Trigonal In2AlN2Sb from first principles

In2AlN2Sb was derived from In2AlAs2Sb (P3m1; itself made from InAs by substitution) by replacing As by N.

How was it computed?
GPAW relaxed the cell in PBEsol, with GPAW's PBE PAW data sets, plane waves to 850 eV, Gaussian smearing of 0.1 eV. A copy was also relaxed with the machine-learned potential PET-OMat-S.

Computing times, on virtual CPUs of a shared server
Method | k-points | One run
PBEsol (GPAW) | 12×12×4 | 3 min on 4 CPUs
LAK (VASP) | 12×12×4 | not given
HSE06+D3(BJ) (VASP) | 7×7×2 | not given
PET-OMat-S | n/a | under 1 s on 1 CPU
One run is the wall time to compute the 6-atom cell from scratch, at fixed geometry with those k-points, plus any analysis of its bands, orbitals and charges, which differs between methods.

An atom moved by 1.2 Å as the cell relaxed, so its bonds may not be those that it was built with. The cell's proportions changed by 47% as it relaxed. A machine-learned potential finds that this structure, once disturbed, distorts and gains at least 23 meV per atom. The density of states is a broadened average over interpolated bands, and can be 20% or more from the value at the Fermi level itself.

What does the calculation predict?
Formation energy (eV/atom): PBEsol gives −0.310, PET-OMat-S gives −0.298
Volume per atom (Å³): PBEsol gives 18.00, PET-OMat-S gives 18.87
Density of states at E_F (states/eV per atom): PBEsol gives 0.24

It has no band gap in PBEsol. With 15×15×6 k-points in place of 12×12×4, PBEsol gives a density of states at E_F of 0.19 states/eV per atom.

What is known of its stability?
At 0 K, PET-OMat-S finds almost no stiffness against one strain.

Where are the atoms?
{"space_group": "P3m1 (No. 156)", "abc_angstrom": [3.259, 3.259, 11.739], "angles": [90, 90, 120], "sites": [["Al", "1b", 0.3333, 0.6667, 0.4425], ["N", "1c", 0.6667, 0.3333, 0.3957], ["N", "1b", 0.3333, 0.6667, 0.6018], ["In", "1c", 0.6667, 0.3333, 0.2074], ["In", "1a", 0, 0, 0.6801], ["Sb", "1a", 0, 0, 0.9226]]}